Trigonal GdIr2P2 from first principles

The starting structure is that of EuIr2P2 (P3221), with Eu replaced by Gd.

Method
VASP relaxed the atoms and the lattice in PBE+U, with PBE PAW potentials (P, Gd, Ir), a 520 eV cutoff, Gaussian smearing of 0.1 eV, U = 6 eV on Gd f and 5×5×4 k-points along the computed cell's own vectors. The spins are collinear and spin–orbit coupling is left out, so no moment has an orbital part. An atom's moment is the part within a sphere round it, so the atoms' moments needn't add up to the cell's. In a test, a search of spin orders like the one below ended with antiparallel spins for three in four known antiferromagnets, and with parallel ones for seven in eight ferromagnets.

Computing times, on virtual CPUs of a shared Intel Xeon server
Method | k-points | Work | Runs | Total CPU time
PBE+U (VASP) | 5×5×4 | 1 cell of 15 atoms, relaxed | 4 | 3.5 h
A total includes any relaxation, mostly from another method's geometry, and further runs for band edges, spin states, other properties or references, whose cells and meshes can differ.

A machine-learned potential finds that the relaxed structure, once disturbed, distorts and gains about 17 meV per atom or more. The PBE+U formation energy is against the pure elements, each relaxed by the same method, and has no fitted corrections. In a test on known compounds, such values lay typically 0.05 eV per atom from measured enthalpies, and over 0.18 in one case of ten. It doesn't show whether the crystal is stable against other compounds.

Structure
The crystal is trigonal, P3221 (No. 154), with a = 6.678 Å, c = 7.119 Å. These and the sites are of the conventional cell, and the computed one has 15 atoms.

Element | Site | Position | Spin moment in PBE+U (μB)
P | 6c | 0.1209, 0.3434, 0.1158 | −0.01
Gd | 3b | 0.6112, 0, 0.1667 | 6.92
Ir | 3b | 0.1349, 0, 0.1667 | 0.03
Ir | 3a | 0, 0.5008, 1/3 | 0.00

Results
Net spin moment of the 15-atom cell: PBE+U gives 21.76 μB
Formation energy: PBE+U gives −0.909 eV/atom
Volume: PBE+U gives 18.33 Å³ per atom

In PBE+U the state given has parallel spins, and no gap or one of under 0.1 eV. Its spins started with sizes of 7 μB on Gd. The crystal was first relaxed from a start with parallel spins, and one other pattern of signs was then tried at that geometry. The first state is the one given. The other had antiparallel spins that don't cancel, with a net moment of 7.28 μB for this cell, and lay 6 meV per atom of Gd above it. So small a difference leaves the true order open. The relaxation kept the symmetry of the atoms and their starting spins. Any distortions of under 0.02 Å were then averaged out.